Crystal record: Ta4CoSi (P4/mcc)

The starting structure is a calculated one, made by putting other elements into a structure from the Materials Project or the Crystallography Open Database and relaxing it with the learned potential PET-OMat.

The geometry is from r2SCAN (our DFT code, 500 eV cutoff) under symmetry constraints. Single-point runs followed with the hybrid HSE06 (our DFT code). Values from PBEsol (our DFT code) follow a separate relaxation.

Computing times, on virtual CPUs of a shared AMD EPYC server
Method | k-points | One run
r2SCAN (our DFT code) | 5×5×6 | 60 s on 1 CPU
r2SCAN (VASP) | 5×5×6 | not given
PBEsol (our DFT code) | 5×5×6 | 44 s on 1 CPU
r2SCAN (our DFT code, second run) | 5×5×6 | 49 s on 1 CPU
HSE06 (our DFT code) | 5×5×6 | 96 s on 6 CPUs
HISS (our DFT code) | 5×5×6 | 96 s on 6 CPUs
One run is the wall time to compute the 12-atom cell from scratch, at fixed geometry with those k-points, plus any analysis of its bands, orbitals and charges, which differs between methods.

The properties listed below are for a state with no moment on Co. HSE06 tends to make a metal's bands too wide and its moments too large, so a GGA is often nearer to measurement. The density of states is a broadened average over interpolated bands, and can be 20% or more from the value at the Fermi level itself.

Property | r2SCAN | HSE06 | PBEsol
Formation energy (eV/atom) | −0.407 | n/a | −0.441
Volume per atom (Å³) | 15.78 | n/a | 15.55
Bulk modulus (GPa) | n/a | n/a | 228
Density of states within 0.4 eV of E_F (states/eV per atom) | 0.70 | 0.52 | 0.78
Shear modulus (GPa) | n/a | n/a | 129

It has no band gap in r2SCAN, and the states at the Fermi level are mainly Ta d. It has none in HSE06 or HISS either. The machine-learned potential SevenNet-l3i5 disagrees on the shear modulus, giving 44 GPa.

The measured lattice constant a is 6.17755 Å at 300 K (Zeng et al., 2022), while r2SCAN gives 6.171 Å. The measured lattice constant c is 4.98443 Å at 300 K (Zeng et al., 2022), while r2SCAN gives 4.972 Å.

At 0 K, PBEsol finds no imaginary vibration at the zone centre.

data_Ta4CoSi
_symmetry_space_group_name_H-M 'P4/mcc'
_symmetry_Int_Tables_number 124
_cell_length_a 6.171
_cell_length_b 6.171
_cell_length_c 4.971
_cell_angle_alpha 90
_cell_angle_beta 90
_cell_angle_gamma 90
loop_
_atom_site_label
_atom_site_fract_x
_atom_site_fract_y
_atom_site_fract_z
Si1 0.5 0.5 0.25
Co1 0 0 0.25
Ta1 0.1519 0.3308 0